Relaxed structures: InGa3As4

The Ga and In atoms of InGa3As4 were arranged in different patterns on the sites that they share. All patterns used one cell of 16 atoms with 8 of these sites, and the atoms and the lattice relaxed.

InGa3As4 (P1), Cm order with 42% unlike pairs, relaxed in PBEsol (GPAW):
16
Lattice="7.5935 -2.0375 0.0015 4.312 2.0374 6.2686 -0.0001 -8.1504 0.0004" pbc="T T T"
Ga 3.513 -6.113 0.539
Ga 3.513 -2.038 0.538
Ga 7.002 -8.15 1.022
Ga 7.002 -4.074 1.022
As 5.73 -6.112 1.706
As 5.73 -2.037 1.706
As 1.629 -6.114 2.097
As 1.629 -2.039 2.097
In 9.492 -6.114 3.653
In 9.493 -2.039 3.653
Ga 5.449 -6.112 4.197
Ga 5.449 -2.037 4.197
As 4.205 -4.075 4.861
As 4.205 0.001 4.861
As 7.6 -6.113 5.427
As 7.6 -2.038 5.427

InGa3As4 (Cm), Cm order with 46% unlike pairs, relaxed in PBEsol (GPAW):
{"group": "Cm", "cell": {"a": 13.44, "b": 8.157, "c": 9.748, "beta": 133.52}, "sites": [["As", "2a", 0.2679, 0, 0.1679], ["As", "2a", 0.2734, 0.5, 0.177], ["As", "2a", 0.3367, 0, 0.82], ["As", "2a", 0.3597, 0.5, 0.8349], ["As", "4b", 0.0083, 0.2434, 0.6601], ["As", "4b", 0.0983, 0.2399, 0.3397], ["Ga", "2a", 0.0829, 0, 0.1707], ["Ga", "2a", 0.1558, 0, 0.8298], ["Ga", "4b", 0.3264, 0.2485, 0.6648], ["Ga", "4b", 0.4118, 0.2513, 0.3351], ["In", "2a", 0.0748, 0.5, 0.1666], ["In", "2a", 0.1643, 0.5, 0.8317]]}

InGa3As4 (Pm), relaxed in PBEsol (GPAW):
{"group": "Pm", "cell": {"a": 6.724, "b": 4.073, "c": 7.08, "beta": 90.0}, "sites": [["As", "1a", 0.1195, 0, 0.6648], ["As", "1a", 0.6418, 0, 0.3202], ["As", "1b", 0.1409, 0.5, 0.1673], ["As", "1b", 0.6457, 0.5, 0.8478], ["Ga", "1a", 0.011, 0, 0.3288], ["Ga", "1b", 0.0116, 0.5, 0.8375], ["Ga", "1b", 0.5112, 0.5, 0.1673], ["In", "1a", 0.509, 0, 0.6653]]}

InGa3As4 (Cc), relaxed in PBEsol (GPAW):
{"group": "Cc", "cell": {"a": 8.158, "b": 14.141, "c": 7.852, "beta": 121.21}, "sites": [["As", "4a", 0.1902, 0.291, 0.6339], ["As", "4a", 0.2014, 0.215, 0.1487], ["As", "4a", 0.4283, 0.4539, 0.1236], ["As", "4a", 0.4538, 0.0449, 0.6407], ["Ga", "4a", 0.1304, 0.4579, 0.5113], ["Ga", "4a", 0.3756, 0.2903, 0.0044], ["Ga", "4a", 0.3857, 0.2095, 0.518], ["In", "4a", 0.131, 0.0437, 0.0103]]}
